Relaxed structures: La2AsSe

Films of La2AsSe with (110) faces were cut to different thicknesses. Each has the bulk's composition, and bare surfaces. Indices refer to the conventional cell of the ordered crystal (P4/mmm). On the cubic axes of the simpler crystal in which As and Se aren't told apart, (110) is of the type {100}. The in-plane lattice was held at the bulk's, and all atoms relaxed.

The (110) surface of La2AsSe (P4/mmm), 6.1 Å film, relaxed in r2SCAN:
8
Lattice="6.1366 0 0 0 6.1548 0 0 0 16.0338" pbc="T T F"
Se 0 0 6.379
As 3.068 3.077 6.431
La 3.068 0 6.622
La 0 3.077 6.624
La 0 0 9.41
La 3.068 3.077 9.411
As 3.068 0 9.602
Se 0 3.077 9.654

The (110) surface of La2AsSe (P4/mmm), 6.1 Å film, relaxed in PBEsol:
8
Lattice="6.0516 0 0 0 6.0676 0 0 0 16.0338" pbc="T T F"
Se 0 0 6.396
As 3.026 3.034 6.454
La 3.026 0 6.628
La 0 3.034 6.644
La 0 0 9.389
La 3.026 3.034 9.406
As 3.026 0 9.58
Se 0 3.034 9.638

The (110) surface of La2AsSe (P4/mmm), 9.1 Å film, relaxed in r2SCAN:
12
Lattice="6.1366 0 0 0 6.1548 0 0 0 19.0677" pbc="T T F"
Se 0 0 6.368
As 3.068 3.077 6.413
La 3.068 0 6.601
La 0 3.077 6.589
La 0 0 9.534
As 3.068 0 9.534
Se 0 3.077 9.534
La 3.068 3.077 9.534
La 3.068 0 12.466
La 0 3.077 12.479
Se 0 0 12.7
As 3.068 3.077 12.655

The (110) surface of La2AsSe (P4/mmm), 9.1 Å film, relaxed in PBEsol:
12
Lattice="6.0516 0 0 0 6.0676 0 0 0 19.0677" pbc="T T F"
Se 0 0 6.411
As 3.026 3.034 6.457
La 3.026 0 6.631
La 0 3.034 6.63
La 0 0 9.534
As 3.026 0 9.534
Se 0 3.034 9.534
La 3.026 3.034 9.534
La 3.026 0 12.437
La 0 3.034 12.438
As 3.026 3.034 12.611
Se 0 0 12.657

The (110) surface of La2AsSe (P4/mmm), 12.1 Å film, relaxed in r2SCAN:
16
Lattice="6.1366 0 0 0 6.1548 0 0 0 22.1015" pbc="T T F"
Se 0 0 6.38
As 3.068 3.077 6.388
La 3.068 0 6.589
La 0 3.077 6.573
La 0 0 9.543
As 3.068 0 9.506
Se 0 3.077 9.509
La 3.068 3.077 9.53
Se 0 0 12.593
La 3.068 0 12.571
La 0 3.077 12.558
As 3.068 3.077 12.595
La 0 0 15.529
La 3.068 3.077 15.513
As 3.068 0 15.714
Se 0 3.077 15.722

The (110) surface of La2AsSe (P4/mmm), 12.1 Å film, relaxed in PBEsol:
16
Lattice="6.0516 0 0 0 6.0676 0 0 0 22.1015" pbc="T T F"
Se 0 0 6.445
As 3.026 3.034 6.453
La 3.026 0 6.636
La 0 3.034 6.638
As 3.026 0 9.526
Se 0 3.034 9.536
La 0 0 9.562
La 3.026 3.034 9.55
La 0 3.034 12.54
Se 0 0 12.566
La 3.026 0 12.551
As 3.026 3.034 12.575
La 0 0 15.464
La 3.026 3.034 15.465
As 3.026 0 15.648
Se 0 3.034 15.657

The (110) surface of La2AsSe (P4/mmm), 15.2 Å film, relaxed in r2SCAN:
20
Lattice="6.1366 0 0 0 6.1548 0 0 0 25.1354" pbc="T T F"
Se 0 0 6.356
As 3.068 3.077 6.376
La 0 3.077 6.538
La 3.068 0 6.562
La 0 0 9.51
As 3.068 0 9.489
Se 0 3.077 9.499
La 3.068 3.077 9.51
Se 0 0 12.568
La 3.068 0 12.568
La 0 3.077 12.568
As 3.068 3.077 12.568
La 0 0 15.625
As 3.068 0 15.647
Se 0 3.077 15.637
La 3.068 3.077 15.625
La 3.068 0 18.574
La 0 3.077 18.597
Se 0 0 18.78
As 3.068 3.077 18.76

The (110) surface of La2AsSe (P4/mmm), 15.2 Å film, relaxed in PBEsol:
20
Lattice="6.0516 0 0 0 6.0676 0 0 0 25.1354" pbc="T T F"
Se 0 0 6.441
As 3.026 3.034 6.463
La 3.026 0 6.634
La 0 3.034 6.627
As 3.026 0 9.53
Se 0 3.034 9.546
La 0 0 9.556
La 3.026 3.034 9.552
Se 0 0 12.568
La 3.026 0 12.568
La 0 3.034 12.568
As 3.026 3.034 12.568
La 0 0 15.58
As 3.026 0 15.606
Se 0 3.034 15.589
La 3.026 3.034 15.583
La 3.026 0 18.501
La 0 3.034 18.509
Se 0 0 18.694
As 3.026 3.034 18.673
